Relaxed structures: CdB2ZrO6

Biaxial strain was applied to CdB2ZrO6 in the (0001) plane. Positive strain is tensile. The atoms and the rest of the lattice relaxed, so that the only stress is the imposed one.

CdB2ZrO6 (R-3), -1% biaxial strain in the (0001) plane, relaxed in PBE (GPAW):
{"group": "R-3", "cell": {"a": 4.896, "c": 16.147}, "sites": [["B", "6c", 0, 0, 0.2454], ["Cd", "3a", 0, 0, 0], ["O", "18f", 0.0272, 0.7321, 0.2449], ["Zr", "3b", 0, 0, 0.5]]}

CdB2ZrO6 (R-3), +1% biaxial strain in the (0001) plane, relaxed in PBE (GPAW):
{"group": "R-3", "cell": {"a": 4.995, "c": 15.761}, "sites": [["B", "6c", 0, 0, 0.2453], ["Cd", "3a", 0, 0, 0], ["O", "18f", 0.0318, 0.7392, 0.2449], ["Zr", "3b", 0, 0, 0.5]]}

CdB2ZrO6 (R-3), +2% biaxial strain in the (0001) plane, relaxed in PBE (GPAW):
{"group": "R-3", "cell": {"a": 5.044, "c": 15.586}, "sites": [["B", "6c", 0, 0, 0.2452], ["Cd", "3a", 0, 0, 0], ["O", "18f", 0.0339, 0.2912, 0.2448], ["Zr", "3b", 0, 0, 0.5]]}

CdB2ZrO6 (R-3), +2% biaxial strain in the (0001) plane, other dimensions held, relaxed in PBE (GPAW):
{"group": "R-3", "cell": {"a": 5.044, "c": 15.948}, "sites": [["B", "6c", 0, 0, 0.2444], ["Cd", "3a", 0, 0, 0], ["O", "18f", 0.0344, 0.2918, 0.2442], ["Zr", "3b", 0, 0, 0.5]]}
